Crystal record: CsRbHgTe (P-43m)

This crystal was modelled from CsRbHgTe (F-43m) by rearranging the Rb and Cs atoms into a pattern of space group P-43m.

VASP relaxed the cell in HSE06, with PBE PAW potentials (Rb_sv, Te_GW, Cs_sv, Hg), a 450 eV cutoff, Gaussian smearing of 0.02 eV, 25% exact exchange screened at 0.2 1/Å, and energies, forces and stresses corrected to twice the k-points along each axis by r2SCAN's change. That geometry also served for G0W0@r2SCAN (VASP). A copy was also relaxed with r2SCAN (VASP).

Computing times, on virtual CPUs of a shared Intel Xeon server
Method | k-points | One run
HSE06 (VASP) | 2×2×2 | 5.7 min on 12 CPUs
r2SCAN (VASP) | 3×3×3 | 5.9 min on 4 CPUs
LAK (VASP) | 3×3×3 | 3.9 min on 6 CPUs
DD-r2SCANH (VASP) | 2×2×2 | 2.3 min on 16 CPUs
G0W0@r2SCAN (VASP) | 2×2×2 | 19 min on 16 CPUs
One run is the wall time to compute the 16-atom cell from scratch, at fixed geometry with those k-points, plus any analysis of its bands, orbitals and charges, which differs between methods. One run of DD-r2SCANH (VASP) leaves out the run for its permittivity. Semilocal runs correct the energies, forces and stresses of HSE06 (VASP) for a coarse k-mesh, and a single run's time leaves them out.

The G0W0@r2SCAN gap is rough, as its basis and k-mesh aren't fully converged. Spin-orbit coupling is left out of the properties listed below, though the crystal holds Hg and Te. The HSE06 k-mesh is coarse, which can put its gap about 0.05 eV off.

data_CsRbHgTe
_symmetry_space_group_name_H-M 'P-43m'
_symmetry_Int_Tables_number 215
_cell_length_a 8.893
_cell_length_b 8.893
_cell_length_c 8.893
_cell_angle_alpha 90
_cell_angle_beta 90
_cell_angle_gamma 90
loop_
_atom_site_label
_atom_site_fract_x
_atom_site_fract_y
_atom_site_fract_z
Rb1 0 0.5 0.5
Cs1 0 0 0
Te1 0.2596 0.2596 0.2596
Cs2 0 0 0.5
Rb2 0.5 0.5 0.5
Hg1 0.2615 0.2615 0.7385

Band gap (eV): HSE06 gives 2.55, G0W0@r2SCAN gives 2.98, r2SCAN gives 2.25
Formation energy (eV/atom): HSE06 gives −0.838, r2SCAN gives −0.923
Volume per atom (Å³): HSE06 gives 43.96, r2SCAN gives 42.81
Harmonic-mean electron mass (m_e): r2SCAN gives 0.363

In HSE06 the gap is indirect; the valence edge is mainly Te p.

At 0 K, the machine-learned potential PET-OMAD-S finds a vibration that is very soft or unstable. In HSE06 another ordering, of space group P4/nmm, lies 2 meV/atom lower.